Relaxed structures: TaMo3Se6Te2

A uniaxial stress strained TaMo3Se6Te2 along [100]. Positive strain is tensile. Indices refer to the conventional cell of the ordered crystal (Cm). The atoms and the rest of the lattice relaxed, so that the only stress is the imposed one.

TaMo3Se6Te2 (Cm), relaxed in r2SCAN+D3(BJ):
{"group": "Cm", "cell": {"a": 27.119, "b": 3.397, "c": 5.884, "beta": 102.09}, "sites": [["Mo", "2a", 0.123, 0, 0.793], ["Mo", "2a", 0.3738, 0, 0.7137], ["Mo", "2a", 0.3742, 0.5, 0.2032], ["Se", "2a", 0.0605, 0.5, 0.8903], ["Se", "2a", 0.0615, 0, 0.3991], ["Se", "2a", 0.1849, 0.5, 0.0127], ["Se", "2a", 0.3121, 0, 0.9841], ["Se", "2a", 0.3141, 0.5, 0.482], ["Se", "2a", 0.4357, 0, 0.1011], ["Ta", "2a", 0.122, 0.5, 0.283], ["Te", "2a", 0.1945, 0, 0.5291], ["Te", "2a", 0.4437, 0.5, 0.6086]]}

TaMo3Se6Te2 (Cm), relaxed in rVV10:
{"group": "Cm", "cell": {"a": 27.39, "b": 3.451, "c": 5.979, "beta": 102.14}, "sites": [["Mo", "2a", 0.1231, 0, 0.7935], ["Mo", "2a", 0.3737, 0, 0.7134], ["Mo", "2a", 0.3741, 0.5, 0.2028], ["Se", "2a", 0.06, 0.5, 0.8905], ["Se", "2a", 0.0611, 0, 0.3989], ["Se", "2a", 0.1856, 0.5, 0.0138], ["Se", "2a", 0.3114, 0, 0.9834], ["Se", "2a", 0.3135, 0.5, 0.4811], ["Se", "2a", 0.4361, 0, 0.1011], ["Ta", "2a", 0.1221, 0.5, 0.2829], ["Te", "2a", 0.1952, 0, 0.5299], ["Te", "2a", 0.4441, 0.5, 0.6087]]}

TaMo3Se6Te2 (Cm), -2% uniaxial strain along [100], relaxed in r2SCAN+D3(BJ):
{"group": "Cm", "cell": {"a": 26.566, "b": 3.406, "c": 5.888, "beta": 101.66}, "sites": [["Mo", "2a", 0.1231, 0, 0.7966], ["Mo", "2a", 0.3736, 0, 0.7145], ["Mo", "2a", 0.3739, 0.5, 0.2033], ["Se", "2a", 0.0592, 0.5, 0.8911], ["Se", "2a", 0.0614, 0, 0.4023], ["Se", "2a", 0.1867, 0.5, 0.0103], ["Se", "2a", 0.3109, 0, 0.9869], ["Se", "2a", 0.3131, 0.5, 0.4848], ["Se", "2a", 0.4365, 0, 0.0996], ["Ta", "2a", 0.1223, 0.5, 0.2782], ["Te", "2a", 0.195, 0, 0.5259], ["Te", "2a", 0.4444, 0.5, 0.6066]]}

TaMo3Se6Te2 (Cm), -2% uniaxial strain along [100], relaxed in rVV10:
{"group": "Cm", "cell": {"a": 26.846, "b": 3.462, "c": 5.987, "beta": 101.61}, "sites": [["Mo", "2a", 0.1232, 0, 0.7951], ["Mo", "2a", 0.3735, 0, 0.7148], ["Mo", "2a", 0.3739, 0.5, 0.2032], ["Se", "2a", 0.059, 0.5, 0.8917], ["Se", "2a", 0.0608, 0, 0.4015], ["Se", "2a", 0.1871, 0.5, 0.0102], ["Se", "2a", 0.3102, 0, 0.9871], ["Se", "2a", 0.3126, 0.5, 0.485], ["Se", "2a", 0.437, 0, 0.0996], ["Ta", "2a", 0.1223, 0.5, 0.2797], ["Te", "2a", 0.1958, 0, 0.5255], ["Te", "2a", 0.4448, 0.5, 0.6066]]}

TaMo3Se6Te2 (Cm), -1% uniaxial strain along [100], relaxed in r2SCAN+D3(BJ):
{"group": "Cm", "cell": {"a": 26.836, "b": 3.402, "c": 5.886, "beta": 101.87}, "sites": [["Mo", "2a", 0.1231, 0, 0.7953], ["Mo", "2a", 0.3737, 0, 0.7139], ["Mo", "2a", 0.374, 0.5, 0.2031], ["Se", "2a", 0.0598, 0.5, 0.8908], ["Se", "2a", 0.0615, 0, 0.4011], ["Se", "2a", 0.1859, 0.5, 0.0116], ["Se", "2a", 0.3115, 0, 0.9854], ["Se", "2a", 0.3136, 0.5, 0.4833], ["Se", "2a", 0.4361, 0, 0.1002], ["Ta", "2a", 0.1222, 0.5, 0.2804], ["Te", "2a", 0.1947, 0, 0.5275], ["Te", "2a", 0.444, 0.5, 0.6074]]}

TaMo3Se6Te2 (Cm), -1% uniaxial strain along [100], relaxed in rVV10:
{"group": "Cm", "cell": {"a": 27.119, "b": 3.456, "c": 5.983, "beta": 101.88}, "sites": [["Mo", "2a", 0.1231, 0, 0.7934], ["Mo", "2a", 0.3736, 0, 0.7143], ["Mo", "2a", 0.374, 0.5, 0.2031], ["Se", "2a", 0.0596, 0.5, 0.891], ["Se", "2a", 0.0608, 0, 0.3998], ["Se", "2a", 0.1862, 0.5, 0.0117], ["Se", "2a", 0.3109, 0, 0.9854], ["Se", "2a", 0.3131, 0.5, 0.4832], ["Se", "2a", 0.4366, 0, 0.1005], ["Ta", "2a", 0.1222, 0.5, 0.282], ["Te", "2a", 0.1955, 0, 0.5276], ["Te", "2a", 0.4445, 0.5, 0.6079]]}

TaMo3Se6Te2 (Cm), +1% uniaxial strain along [100], relaxed in r2SCAN+D3(BJ):
{"group": "Cm", "cell": {"a": 27.377, "b": 3.395, "c": 5.882, "beta": 102.31}, "sites": [["Mo", "2a", 0.1229, 0, 0.7929], ["Mo", "2a", 0.3739, 0, 0.7133], ["Mo", "2a", 0.3743, 0.5, 0.2031], ["Se", "2a", 0.061, 0.5, 0.8894], ["Se", "2a", 0.0618, 0, 0.3981], ["Se", "2a", 0.1843, 0.5, 0.0141], ["Se", "2a", 0.3127, 0, 0.9827], ["Se", "2a", 0.3146, 0.5, 0.4806], ["Se", "2a", 0.4353, 0, 0.102], ["Ta", "2a", 0.1219, 0.5, 0.2836], ["Te", "2a", 0.194, 0, 0.5307], ["Te", "2a", 0.4433, 0.5, 0.6096]]}

TaMo3Se6Te2 (Cm), +1% uniaxial strain along [100], relaxed in rVV10:
{"group": "Cm", "cell": {"a": 27.666, "b": 3.447, "c": 5.976, "beta": 102.43}, "sites": [["Mo", "2a", 0.1231, 0, 0.7921], ["Mo", "2a", 0.3738, 0, 0.7136], ["Mo", "2a", 0.3742, 0.5, 0.2033], ["Se", "2a", 0.0606, 0.5, 0.8888], ["Se", "2a", 0.0612, 0, 0.3967], ["Se", "2a", 0.1849, 0.5, 0.0148], ["Se", "2a", 0.312, 0, 0.9822], ["Se", "2a", 0.314, 0.5, 0.48], ["Se", "2a", 0.4357, 0, 0.1029], ["Ta", "2a", 0.122, 0.5, 0.2837], ["Te", "2a", 0.1948, 0, 0.5313], ["Te", "2a", 0.4437, 0.5, 0.6107]]}

TaMo3Se6Te2 (Cm), +2% uniaxial strain along [100], relaxed in r2SCAN+D3(BJ):
{"group": "Cm", "cell": {"a": 27.589, "b": 3.392, "c": 5.88, "beta": 102.02}, "sites": [["Mo", "2a", 0.1228, 0, 0.4542], ["Mo", "2a", 0.3741, 0, 0.0348], ["Mo", "2a", 0.3744, 0.5, 0.5454], ["Se", "2a", 0.0615, 0.5, 0.2348], ["Se", "2a", 0.062, 0, 0.7279], ["Se", "2a", 0.1835, 0.5, 0.352], ["Se", "2a", 0.3134, 0, 0.6452], ["Se", "2a", 0.3152, 0.5, 0.1508], ["Se", "2a", 0.4349, 0, 0.7663], ["Ta", "2a", 0.1218, 0.5, 0.9591], ["Te", "2a", 0.1936, 0, 0.8551], ["Te", "2a", 0.4429, 0.5, 0.2746]]}

TaMo3Se6Te2 (Cm), +2% uniaxial strain along [100], relaxed in rVV10:
{"group": "Cm", "cell": {"a": 27.857, "b": 3.443, "c": 5.974, "beta": 101.98}, "sites": [["Mo", "2a", 0.123, 0, 0.4552], ["Mo", "2a", 0.3739, 0, 0.0338], ["Mo", "2a", 0.3743, 0.5, 0.5445], ["Se", "2a", 0.061, 0.5, 0.2354], ["Se", "2a", 0.0615, 0, 0.7289], ["Se", "2a", 0.1843, 0.5, 0.3527], ["Se", "2a", 0.3126, 0, 0.6442], ["Se", "2a", 0.3144, 0.5, 0.15], ["Se", "2a", 0.4353, 0, 0.7655], ["Ta", "2a", 0.1219, 0.5, 0.9603], ["Te", "2a", 0.1944, 0, 0.8561], ["Te", "2a", 0.4433, 0.5, 0.2736]]}

TaMo3Se6Te2 (Cm), +2% uniaxial strain along [100], other dimensions held, relaxed in r2SCAN+D3(BJ):
{"group": "Cm", "cell": {"a": 27.645, "b": 3.398, "c": 5.889, "beta": 102.27}, "sites": [["Mo", "2a", 0.1228, 0, 0.4532], ["Mo", "2a", 0.3741, 0, 0.0349], ["Mo", "2a", 0.3744, 0.5, 0.5455], ["Se", "2a", 0.0615, 0.5, 0.2336], ["Se", "2a", 0.0623, 0, 0.7266], ["Se", "2a", 0.1835, 0.5, 0.3532], ["Se", "2a", 0.3134, 0, 0.6442], ["Se", "2a", 0.3153, 0.5, 0.1498], ["Se", "2a", 0.4347, 0, 0.7674], ["Ta", "2a", 0.1219, 0.5, 0.9598], ["Te", "2a", 0.1933, 0, 0.856], ["Te", "2a", 0.4427, 0.5, 0.2758]]}

TaMo3Se6Te2 (Cm), +2% uniaxial strain along [100], other dimensions held, relaxed in rVV10:
{"group": "Cm", "cell": {"a": 27.94, "b": 3.451, "c": 5.985, "beta": 102.36}, "sites": [["Mo", "2a", 0.123, 0, 0.453], ["Mo", "2a", 0.3739, 0, 0.0349], ["Mo", "2a", 0.3743, 0.5, 0.5457], ["Se", "2a", 0.061, 0.5, 0.2325], ["Se", "2a", 0.0619, 0, 0.726], ["Se", "2a", 0.1842, 0.5, 0.3533], ["Se", "2a", 0.3128, 0, 0.6437], ["Se", "2a", 0.3146, 0.5, 0.1495], ["Se", "2a", 0.4351, 0, 0.7684], ["Ta", "2a", 0.1219, 0.5, 0.9598], ["Te", "2a", 0.1941, 0, 0.8565], ["Te", "2a", 0.4432, 0.5, 0.2766]]}
